Relaxed structures: FePtPdNi

One point defect at a time was put into FePtPdNi: Ni vacancy (site 1 of 2); Pt-on-Ni antisite (site 1 of 2). The perfect cell has 32 atoms. Its lattice was held, and the atoms relaxed.

FePtPdNi (Amm2), spin-polarized, relaxed in r2SCAN:
{"group": "Amm2", "cell": {"a": 3.692, "b": 7.708, "c": 7.546}, "sites": [["Fe", "4d", 0, 0.2432, 0.2481], ["Ni", "2a", 0, 0, 0.013], ["Ni", "2b", 0.5, 0, 0.2462], ["Pd", "2a", 0, 0, 0.4871], ["Pd", "2b", 0.5, 0, 0.7525], ["Pt", "4e", 0.5, 0.242, 0.0025]]}

FePtPdNi (Amm2), spin-polarized, relaxed in PBEsol:
{"group": "Amm2", "cell": {"a": 3.671, "b": 7.606, "c": 7.5}, "sites": [["Fe", "4d", 0, 0.2421, 0.248], ["Ni", "2a", 0, 0, 0.0124], ["Ni", "2b", 0.5, 0, 0.2461], ["Pd", "2a", 0, 0, 0.4884], ["Pd", "2b", 0.5, 0, 0.7525], ["Pt", "4e", 0.5, 0.242, 0.0023]]}

A neutral Ni vacancy (site 1 of 2) in FePtPdNi (Amm2), 32-atom cell, spin-polarized, relaxed in r2SCAN:
{"group": "Imm2", "cell": {"a": 7.708, "b": 14.769, "c": 7.546}, "sites": [["Fe", "8e", 0.2407, 0.3769, 0.2475], ["Fe", "8e", 0.2437, 0.1258, 0.2485], ["Ni", "2a", 0, 0, 0.2491], ["Ni", "4d", 0, 0.1258, 0.0131], ["Ni", "4d", 0, 0.2518, 0.2461], ["Ni", "4d", 0, 0.3756, 0.012], ["Pd", "2a", 0, 0, 0.7525], ["Pd", "2b", 0, 0.5, 0.7536], ["Pd", "4d", 0, 0.1251, 0.4872], ["Pd", "4d", 0, 0.2499, 0.7515], ["Pd", "4d", 0, 0.3786, 0.4825], ["Pt", "4c", 0.2385, 0, 0.0063], ["Pt", "4c", 0.2404, 0.5, 0.0049], ["Pt", "8e", 0.2431, 0.2494, 0.0019]]}

A neutral Ni vacancy (site 1 of 2) in FePtPdNi (Amm2), 32-atom cell, spin-polarized, relaxed in PBEsol:
{"group": "Imm2", "cell": {"a": 7.606, "b": 14.684, "c": 7.5}, "sites": [["Fe", "8e", 0.2402, 0.1235, 0.7529], ["Fe", "8e", 0.2426, 0.3746, 0.7517], ["Ni", "2b", 0, 0.5, 0.7517], ["Ni", "4d", 0, 0.1251, 0.9881], ["Ni", "4d", 0, 0.2487, 0.7539], ["Ni", "4d", 0, 0.3742, 0.9868], ["Pd", "2a", 0, 0, 0.2466], ["Pd", "2b", 0, 0.5, 0.2475], ["Pd", "4d", 0, 0.1217, 0.5166], ["Pd", "4d", 0, 0.2501, 0.2484], ["Pd", "4d", 0, 0.3753, 0.5116], ["Pt", "4c", 0.2387, 0, 0.9936], ["Pt", "4c", 0.2391, 0.5, 0.9952], ["Pt", "8e", 0.2433, 0.2506, 0.9984]]}

A neutral Pt-on-Ni antisite (site 1 of 2) in FePtPdNi (Amm2), 32-atom cell, spin-polarized, relaxed in r2SCAN:
{"group": "Imm2", "cell": {"a": 7.708, "b": 14.769, "c": 7.546}, "sites": [["Fe", "8e", 0.2432, 0.1256, 0.2482], ["Fe", "8e", 0.2464, 0.3741, 0.2493], ["Ni", "2a", 0, 0, 0.2466], ["Ni", "4d", 0, 0.1249, 0.0139], ["Ni", "4d", 0, 0.2509, 0.2463], ["Ni", "4d", 0, 0.3741, 0.0054], ["Pd", "2a", 0, 0, 0.7522], ["Pd", "2b", 0, 0.5, 0.752], ["Pd", "4d", 0, 0.1261, 0.4866], ["Pd", "4d", 0, 0.2487, 0.7538], ["Pd", "4d", 0, 0.3725, 0.4947], ["Pt", "2b", 0, 0.5, 0.2446], ["Pt", "4c", 0.2401, 0, 0.006], ["Pt", "4c", 0.2485, 0.5, 0.9942], ["Pt", "8e", 0.2413, 0.2503, 0.0033]]}

A neutral Pt-on-Ni antisite (site 1 of 2) in FePtPdNi (Amm2), 32-atom cell, spin-polarized, relaxed in PBEsol:
{"group": "Imm2", "cell": {"a": 7.606, "b": 14.684, "c": 7.5}, "sites": [["Fe", "8e", 0.2421, 0.1256, 0.7519], ["Fe", "8e", 0.2458, 0.3737, 0.7508], ["Ni", "2a", 0, 0, 0.7535], ["Ni", "4d", 0, 0.125, 0.9872], ["Ni", "4d", 0, 0.2507, 0.7539], ["Ni", "4d", 0, 0.3742, 0.9942], ["Pd", "2a", 0, 0, 0.2478], ["Pd", "2b", 0, 0.5, 0.2479], ["Pd", "4d", 0, 0.1262, 0.5119], ["Pd", "4d", 0, 0.249, 0.2464], ["Pd", "4d", 0, 0.3727, 0.5051], ["Pt", "2b", 0, 0.5, 0.7552], ["Pt", "4c", 0.2401, 0, 0.9944], ["Pt", "4c", 0.2484, 0.5, 0.0054], ["Pt", "8e", 0.2412, 0.2502, 0.9969]]}
